Relaxed structures: Zr2CuAs4

In Zr2CuAs4, one As atom in 16 (site 1 of 3) was replaced by P or Sn. All runs used one cell of 28 atoms, in which the atoms and the lattice relaxed.

Zr2CuAs4 (P-4m2), relaxed in PBEsol (our DFT code):
{"group": "P-4m2", "cell": {"a": 3.755, "c": 8.919}, "sites": [["As", "1c", 0.5, 0.5, 0.5], ["As", "1d", 0, 0, 0.5], ["As", "2g", 0, 0.5, 0.8393], ["Cu", "1a", 0, 0, 0], ["Zr", "2g", 0, 0.5, 0.2639]]}

Zr2CuAs4 (P-4m2), relaxed in r2SCAN+SOC (our DFT code):
{"group": "P-4m2", "cell": {"a": 3.762, "c": 9.164}, "sites": [["As", "1c", 0.5, 0.5, 0.5], ["As", "1d", 0, 0, 0.5], ["As", "2g", 0, 0.5, 0.8392], ["Cu", "1a", 0, 0, 0], ["Zr", "2g", 0, 0.5, 0.2672]]}

Zr2CuAs4 (P-4m2), relaxed in HSE06 (our DFT code):
{"group": "P-4m2", "cell": {"a": 3.739, "c": 9.226}, "sites": [["As", "1c", 0.5, 0.5, 0.5], ["As", "1d", 0, 0, 0.5], ["As", "2g", 0, 0.5, 0.8348], ["Cu", "1a", 0, 0, 0], ["Zr", "2g", 0, 0.5, 0.2701]]}

P substituting for As (site 1 of 3) in Zr2CuAs4 (P-4m2), 1 in 16, relaxed in r2SCAN (our DFT code):
{"group": "I-4m2", "cell": {"a": 7.494, "c": 18.356}, "sites": [["As", "2d", 0, 0.5, 0.75], ["As", "4e", 0, 0, 0.2495], ["As", "8h", 0.2468, 0.2532, 0.25], ["As", "8i", 0, 0.2488, 0.5813], ["As", "8i", 0, 0.2498, 0.0802], ["Cu", "8g", 0.2488, 0.2488, 0.5], ["P", "2c", 0, 0.5, 0.25], ["Zr", "8i", 0, 0.2505, 0.8662], ["Zr", "8i", 0, 0.2539, 0.3648]]}

P substituting for As (site 1 of 3) in Zr2CuAs4 (P-4m2), 1 in 16, relaxed in PBEsol (our DFT code):
{"group": "I-4m2", "cell": {"a": 7.473, "c": 17.898}, "sites": [["As", "2d", 0, 0.5, 0.75], ["As", "4e", 0, 0, 0.2496], ["As", "8h", 0.2467, 0.2533, 0.25], ["As", "8i", 0, 0.2486, 0.5815], ["As", "8i", 0, 0.2496, 0.08], ["Cu", "8g", 0.2486, 0.2486, 0.5], ["P", "2c", 0, 0.5, 0.25], ["Zr", "8i", 0, 0.2505, 0.8677], ["Zr", "8i", 0, 0.2543, 0.3663]]}

P substituting for As (site 1 of 3) in Zr2CuAs4 (P-4m2), 1 in 16, relaxed in r2SCAN+SOC (our DFT code):
{"group": "I-4m2", "cell": {"a": 7.491, "c": 18.372}, "sites": [["As", "2d", 0, 0.5, 0.75], ["As", "4e", 0, 0, 0.2495], ["As", "8h", 0.2467, 0.2533, 0.25], ["As", "8i", 0, 0.2488, 0.5814], ["As", "8i", 0, 0.2498, 0.0802], ["Cu", "8g", 0.2488, 0.2488, 0.5], ["P", "2c", 0, 0.5, 0.25], ["Zr", "8i", 0, 0.2505, 0.8662], ["Zr", "8i", 0, 0.2539, 0.3648]]}

P substituting for As (site 1 of 3) in Zr2CuAs4 (P-4m2), 1 in 16, relaxed in HSE06 (our DFT code):
{"group": "I-4m2", "cell": {"a": 7.447, "c": 18.496}, "sites": [["As", "2d", 0, 0.5, 0.75], ["As", "4e", 0, 0, 0.2495], ["As", "8h", 0.2467, 0.2533, 0.25], ["As", "8i", 0, 0.2487, 0.5837], ["As", "8i", 0, 0.2497, 0.0823], ["Cu", "8g", 0.2485, 0.2485, 0.5], ["P", "2c", 0, 0.5, 0.25], ["Zr", "8i", 0, 0.2503, 0.8647], ["Zr", "8i", 0, 0.2538, 0.3633]]}

P substituting for As (site 1 of 3) in Zr2CuAs4 (P-4m2), 1 in 16, relaxed in LDA (CP2K):
{"group": "I-4m2", "cell": {"a": 7.432, "c": 17.756}, "sites": [["As", "2d", 0, 0.5, 0.75], ["As", "4e", 0, 0, 0.2495], ["As", "8h", 0.2468, 0.2532, 0.25], ["As", "8i", 0, 0.2485, 0.5819], ["As", "8i", 0, 0.2496, 0.0804], ["Cu", "8g", 0.2485, 0.2485, 0.5], ["P", "2c", 0, 0.5, 0.25], ["Zr", "8i", 0, 0.2506, 0.8679], ["Zr", "8i", 0, 0.2543, 0.3664]]}

Sn substituting for As (site 1 of 3) in Zr2CuAs4 (P-4m2), 1 in 16, relaxed in r2SCAN (our DFT code):
{"group": "I-4m2", "cell": {"a": 7.56, "c": 18.365}, "sites": [["As", "2d", 0, 0.5, 0.75], ["As", "4e", 0, 0, 0.2521], ["As", "8h", 0.2477, 0.2523, 0.75], ["As", "8i", 0, 0.2487, 0.0813], ["As", "8i", 0, 0.2533, 0.5782], ["Cu", "8g", 0.2464, 0.2464, 0], ["Sn", "2c", 0, 0.5, 0.25], ["Zr", "8i", 0, 0.2444, 0.371], ["Zr", "8i", 0, 0.2494, 0.8662]]}

Sn substituting for As (site 1 of 3) in Zr2CuAs4 (P-4m2), 1 in 16, relaxed in PBEsol (our DFT code):
{"group": "I-4m2", "cell": {"a": 7.538, "c": 17.925}, "sites": [["As", "2d", 0, 0.5, 0.75], ["As", "4e", 0, 0, 0.252], ["As", "8h", 0.2475, 0.2525, 0.75], ["As", "8i", 0, 0.2493, 0.0818], ["As", "8i", 0, 0.2535, 0.578], ["Cu", "8g", 0.246, 0.246, 0], ["Sn", "2c", 0, 0.5, 0.25], ["Zr", "8i", 0, 0.2434, 0.3723], ["Zr", "8i", 0, 0.2491, 0.8677]]}

Sn substituting for As (site 1 of 3) in Zr2CuAs4 (P-4m2), 1 in 16, relaxed in r2SCAN+SOC (our DFT code):
{"group": "I-4m2", "cell": {"a": 7.561, "c": 18.362}, "sites": [["As", "2d", 0, 0.5, 0.75], ["As", "4e", 0, 0, 0.2521], ["As", "8h", 0.2478, 0.2522, 0.75], ["As", "8i", 0, 0.2487, 0.0813], ["As", "8i", 0, 0.2533, 0.5782], ["Cu", "8g", 0.2464, 0.2464, 0], ["Sn", "2c", 0, 0.5, 0.25], ["Zr", "8i", 0, 0.2444, 0.3709], ["Zr", "8i", 0, 0.2495, 0.8662]]}

Sn substituting for As (site 1 of 3) in Zr2CuAs4 (P-4m2), 1 in 16, relaxed in HSE06 (our DFT code):
{"group": "I-4m2", "cell": {"a": 7.513, "c": 18.502}, "sites": [["As", "2d", 0, 0.5, 0.75], ["As", "4e", 0, 0, 0.2519], ["As", "8h", 0.2473, 0.2527, 0.75], ["As", "8i", 0, 0.2491, 0.0837], ["As", "8i", 0, 0.2533, 0.5803], ["Cu", "8g", 0.2458, 0.2458, 0], ["Sn", "2c", 0, 0.5, 0.25], ["Zr", "8i", 0, 0.2441, 0.3694], ["Zr", "8i", 0, 0.2497, 0.8649]]}

Sn substituting for As (site 1 of 3) in Zr2CuAs4 (P-4m2), 1 in 16, relaxed in LDA (CP2K):
{"group": "I-4m2", "cell": {"a": 7.491, "c": 17.787}, "sites": [["As", "2d", 0, 0.5, 0.75], ["As", "4e", 0, 0, 0.252], ["As", "8h", 0.248, 0.252, 0.75], ["As", "8i", 0, 0.2492, 0.0821], ["As", "8i", 0, 0.2534, 0.5785], ["Cu", "8g", 0.2462, 0.2462, 0], ["Sn", "2c", 0, 0.5, 0.25], ["Zr", "8i", 0, 0.2438, 0.3723], ["Zr", "8i", 0, 0.2492, 0.8677]]}
